Relaxed structures: RuIr5

Films of RuIr5 with (100) faces were cut to different thicknesses. Each has the bulk's composition, and bare surfaces. Indices refer to the conventional cell of the ordered crystal (C2/m). On the cubic axes of the simpler crystal in which Ru and Ir aren't told apart, (100) is of the type {111}. The in-plane lattice was held at the bulk's, and all atoms relaxed.

RuIr5 (C2/m), relaxed in LDA:
{"group": "C2/m", "cell": {"a": 4.652, "b": 8.062, "c": 4.651, "beta": 109.49}, "sites": [["Ir", "2d", 0, 0.5, 0.5], ["Ir", "4g", 0, 0.3339, 0], ["Ir", "4h", 0, 0.1654, 0.5], ["Ru", "2a", 0, 0, 0]]}

The (100) surface of RuIr5 (C2/m), 4.4 Å film, relaxed in LDA:
12
Lattice="8.0622 0 0 0 4.6512 0 0 0 15.1929" pbc="T T F"
Ir 2.7 1.546 6.54
Ir 5.362 1.546 6.54
Ir 0 1.568 6.548
Ir 1.335 3.863 6.545
Ir 6.728 3.863 6.545
Ru 4.031 3.885 6.57
Ir 4.031 0.755 8.645
Ru 0 3.089 8.623
Ir 2.696 3.111 8.648
Ir 5.366 3.111 8.648
Ir 1.331 0.777 8.653
Ir 6.731 0.777 8.653

The (100) surface of RuIr5 (C2/m), 6.6 Å film, relaxed in LDA:
18
Lattice="8.0622 0 0 0 4.6512 0 0 0 17.3858" pbc="T T F"
Ir 2.694 1.54 6.56
Ir 5.369 1.54 6.56
Ir 0 1.574 6.562
Ir 1.343 3.865 6.558
Ru 4.031 3.881 6.577
Ir 6.719 3.865 6.558
Ir 1.334 0.773 8.693
Ir 4.031 0.773 8.693
Ir 6.728 0.773 8.693
Ru 0 3.099 8.693
Ir 2.692 3.099 8.693
Ir 5.37 3.099 8.693
Ir 2.694 0.006 10.826
Ir 5.369 0.006 10.826
Ir 1.343 2.333 10.828
Ru 4.031 2.317 10.809
Ir 6.719 2.333 10.828
Ir 0 4.624 10.824

The (100) surface of RuIr5 (C2/m), 8.8 Å film, relaxed in LDA:
24
Lattice="8.0622 0 0 0 4.6512 0 0 0 19.5787" pbc="T T F"
Ir 2.694 1.548 6.553
Ir 5.368 1.548 6.553
Ir 0 1.553 6.553
Ir 1.337 3.869 6.553
Ru 4.031 3.871 6.566
Ir 6.725 3.869 6.553
Ir 1.333 0.772 8.709
Ir 4.031 0.771 8.697
Ir 6.729 0.772 8.709
Ru 0 3.091 8.694
Ir 2.692 3.101 8.695
Ir 5.371 3.101 8.695
Ir 0 0 10.881
Ir 1.34 2.32 10.884
Ru 4.031 2.331 10.885
Ir 6.723 2.32 10.884
Ir 2.698 4.65 10.87
Ir 5.364 4.65 10.87
Ru 0 1.55 13.013
Ir 2.694 1.552 13.026
Ir 5.368 1.552 13.026
Ir 1.337 3.874 13.025
Ir 4.031 3.868 13.026
Ir 6.725 3.874 13.025
